Relaxed structures: W3MoS8

Sheets with different numbers of layers were taken from layered W3MoS8, stacked as in the bulk. Each sheet stands free in vacuum, and its atoms and in-plane lattice relaxed.

W3MoS8 (Pm), relaxed in r2SCAN+D3(BJ) (VASP):
{"group": "Pm", "cell": {"a": 7.177, "b": 3.171, "c": 9.579, "beta": 99.43}, "sites": [["Mo", "1b", 0.2506, 0.5, 0.2486], ["S", "1a", 0.3357, 0, 0.0814], ["S", "1a", 0.4998, 0, 0.7504], ["S", "1a", 0.8367, 0, 0.582], ["S", "1a", 0.9994, 0, 0.2497], ["S", "1b", 0.0866, 0.5, 0.832], ["S", "1b", 0.2501, 0.5, 0.5], ["S", "1b", 0.5861, 0.5, 0.3319], ["S", "1b", 0.7498, 0.5, 0.0004], ["W", "1a", 0.0017, 0, 0.9998], ["W", "1a", 0.5015, 0, 0.4994], ["W", "1b", 0.7515, 0.5, 0.7495]]}

W3MoS8 (Pm), relaxed in rev-vdW-DF2 (VASP):
{"group": "Pm", "cell": {"a": 7.173, "b": 3.172, "c": 9.577, "beta": 99.37}, "sites": [["Mo", "1b", 0.2507, 0.5, 0.2487], ["S", "1a", 0.3377, 0, 0.0808], ["S", "1a", 0.4979, 0, 0.7513], ["S", "1a", 0.8385, 0, 0.581], ["S", "1a", 0.9978, 0, 0.2507], ["S", "1b", 0.0885, 0.5, 0.8311], ["S", "1b", 0.248, 0.5, 0.5007], ["S", "1b", 0.5878, 0.5, 0.3309], ["S", "1b", 0.7479, 0.5, 0.0013], ["W", "1a", 0.0018, 0, 0.9999], ["W", "1a", 0.5014, 0, 0.4993], ["W", "1b", 0.7515, 0.5, 0.7495]]}

A sheet of W3MoS8 (Pm), 1 layer, relaxed in r2SCAN+D3(BJ) (VASP):
12
Lattice="3.1724 0 0 0 10.9882 0 0 0 16.151" pbc="T T F"
S 0 1.826 6.516
S 1.586 4.578 6.517
S 0 7.328 6.514
S 1.586 10.075 6.514
W 0 0.005 8.075
Mo 1.586 2.739 8.075
W 0 5.495 8.075
W 1.586 8.243 8.075
S 0 1.826 9.635
S 1.586 4.578 9.633
S 0 7.328 9.637
S 1.586 10.075 9.637

A sheet of W3MoS8 (Pm), 1 layer, relaxed in rev-vdW-DF2 (VASP):
12
Lattice="3.1681 0 0 0 10.9725 0 0 0 16.151" pbc="T T F"
S 0 1.826 6.502
S 1.584 4.57 6.503
S 0 7.317 6.499
S 1.584 10.061 6.499
W 0 0.005 8.075
Mo 1.584 2.736 8.075
W 0 5.486 8.075
W 1.584 8.231 8.075
S 0 1.826 9.648
S 1.584 4.57 9.648
S 0 7.317 9.652
S 1.584 10.061 9.652

A sheet of W3MoS8 (Pm), 2 layers, relaxed in r2SCAN+D3(BJ) (VASP):
24
Lattice="3.1719 0 0 0 10.9864 0 0 0 22.3183" pbc="T T F"
S 0 1.827 6.499
S 1.586 4.578 6.501
S 0 7.328 6.496
S 1.586 10.075 6.497
W 0 0.006 8.058
Mo 1.586 2.739 8.058
W 0 5.495 8.058
W 1.586 8.243 8.058
S 0 1.827 9.617
S 1.586 4.579 9.615
S 0 7.328 9.618
S 1.586 10.074 9.618
S 0 0.002 12.7
S 1.586 2.748 12.7
S 0 5.488 12.701
S 1.586 8.24 12.704
W 1.586 0.917 14.26
W 0 3.667 14.259
Mo 1.586 6.4 14.26
W 0 9.156 14.26
S 0 0.002 15.822
S 1.586 2.749 15.821
S 0 5.487 15.819
S 1.586 8.239 15.818

A sheet of W3MoS8 (Pm), 2 layers, relaxed in rev-vdW-DF2 (VASP):
24
Lattice="3.1701 0 0 0 10.9793 0 0 0 22.3183" pbc="T T F"
S 0 1.828 6.491
S 1.585 4.574 6.492
S 0 7.322 6.487
S 1.585 10.068 6.488
W 0 0.007 8.064
Mo 1.585 2.739 8.064
W 0 5.491 8.063
W 1.585 8.237 8.063
S 0 1.829 9.638
S 1.585 4.574 9.637
S 0 7.323 9.64
S 1.585 10.068 9.641
S 0 0.001 12.678
S 1.585 2.746 12.678
S 0 5.486 12.68
S 1.585 8.232 12.682
W 1.585 0.916 14.255
W 0 3.665 14.254
Mo 1.585 6.397 14.254
W 0 9.149 14.255
S 0 0.001 15.831
S 1.585 2.747 15.83
S 0 5.486 15.827
S 1.585 8.232 15.827
